Relaxed structures: Sc2AlN3

In Sc2AlN3, one Al atom in 8 was replaced by Zn, Sn or Pb. All runs used one cell of 48 atoms, in which the atoms and the lattice relaxed.

Sc2AlN3 (P4/nmm), relaxed in PBE (Quantum ESPRESSO):
{"group": "P4/nmm", "origin": 2, "cell": {"a": 3.135, "c": 12.961}, "sites": [["Al", "2c", 0.25, 0.25, 0.9232], ["N", "2c", 0.25, 0.25, 0.072], ["N", "2c", 0.25, 0.25, 0.4127], ["N", "2c", 0.25, 0.25, 0.7651], ["Sc", "2c", 0.25, 0.25, 0.2359], ["Sc", "2c", 0.25, 0.25, 0.5878]]}

Zn substituting for Al in Sc2AlN3 (P4/nmm), 1 in 8, spin-polarized, relaxed in PBE (Quantum ESPRESSO):
{"group": "I4mm", "cell": {"a": 6.282, "c": 25.996}, "sites": [["Al", "2a", 0, 0, 0.9627], ["Al", "4b", 0, 0.5, 0.4619], ["Al", "8c", 0.2498, 0.2498, 0.0382], ["N", "2a", 0, 0, 0.0379], ["N", "2a", 0, 0, 0.2063], ["N", "2a", 0, 0, 0.3784], ["N", "2a", 0, 0, 0.5374], ["N", "2a", 0, 0, 0.7059], ["N", "2a", 0, 0, 0.8799], ["N", "4b", 0, 0.5, 0.0362], ["N", "4b", 0, 0.5, 0.2064], ["N", "4b", 0, 0.5, 0.3827], ["N", "8c", 0.2369, 0.2369, 0.9641], ["N", "8c", 0.2497, 0.2497, 0.6178], ["N", "8c", 0.2498, 0.2498, 0.793], ["Sc", "2a", 0, 0, 0.1181], ["Sc", "2a", 0, 0, 0.2939], ["Sc", "2a", 0, 0, 0.6185], ["Sc", "2a", 0, 0, 0.7946], ["Sc", "4b", 0, 0.5, 0.118], ["Sc", "4b", 0, 0.5, 0.2941], ["Sc", "8c", 0.2498, 0.2498, 0.8828], ["Sc", "8c", 0.25, 0.25, 0.7063], ["Zn", "2a", 0, 0, 0.4597]]}

Sn substituting for Al in Sc2AlN3 (P4/nmm), 1 in 8, relaxed in PBE (Quantum ESPRESSO):
{"group": "I4mm", "cell": {"a": 6.288, "c": 26.072}, "sites": [["Al", "2a", 0, 0, 0.9613], ["Al", "4b", 0, 0.5, 0.4618], ["Al", "8c", 0.2446, 0.2446, 0.0402], ["N", "2a", 0, 0, 0.0365], ["N", "2a", 0, 0, 0.2062], ["N", "2a", 0, 0, 0.3785], ["N", "2a", 0, 0, 0.5394], ["N", "2a", 0, 0, 0.7062], ["N", "2a", 0, 0, 0.8823], ["N", "4b", 0, 0.5, 0.0362], ["N", "4b", 0, 0.5, 0.2064], ["N", "4b", 0, 0.5, 0.3833], ["N", "8c", 0.244, 0.244, 0.9646], ["N", "8c", 0.2492, 0.2492, 0.1177], ["N", "8c", 0.2496, 0.2496, 0.7936], ["Sc", "2a", 0, 0, 0.1202], ["Sc", "2a", 0, 0, 0.2924], ["Sc", "2a", 0, 0, 0.62], ["Sc", "2a", 0, 0, 0.7922], ["Sc", "4b", 0, 0.5, 0.119], ["Sc", "4b", 0, 0.5, 0.2926], ["Sc", "8c", 0.2472, 0.2472, 0.8793], ["Sc", "8c", 0.25, 0.25, 0.206], ["Sn", "2a", 0, 0, 0.4607]]}

Pb substituting for Al in Sc2AlN3 (P4/nmm), 1 in 8, relaxed in PBE (Quantum ESPRESSO):
{"group": "I4mm", "cell": {"a": 6.306, "c": 26.137}, "sites": [["Al", "2a", 0, 0, 0.9617], ["Al", "4b", 0, 0.5, 0.462], ["Al", "8c", 0.242, 0.242, 0.0406], ["N", "2a", 0, 0, 0.0377], ["N", "2a", 0, 0, 0.2062], ["N", "2a", 0, 0, 0.3759], ["N", "2a", 0, 0, 0.5406], ["N", "2a", 0, 0, 0.7061], ["N", "2a", 0, 0, 0.8808], ["N", "4b", 0, 0.5, 0.0364], ["N", "4b", 0, 0.5, 0.2064], ["N", "4b", 0, 0.5, 0.3834], ["N", "8c", 0.2364, 0.2364, 0.9648], ["N", "8c", 0.2492, 0.2492, 0.118], ["N", "8c", 0.2494, 0.2494, 0.7933], ["Pb", "2a", 0, 0, 0.4601], ["Sc", "2a", 0, 0, 0.1209], ["Sc", "2a", 0, 0, 0.2919], ["Sc", "2a", 0, 0, 0.6205], ["Sc", "2a", 0, 0, 0.7921], ["Sc", "4b", 0, 0.5, 0.1192], ["Sc", "4b", 0, 0.5, 0.2923], ["Sc", "8c", 0.2461, 0.2461, 0.8789], ["Sc", "8c", 0.2499, 0.2499, 0.706]]}
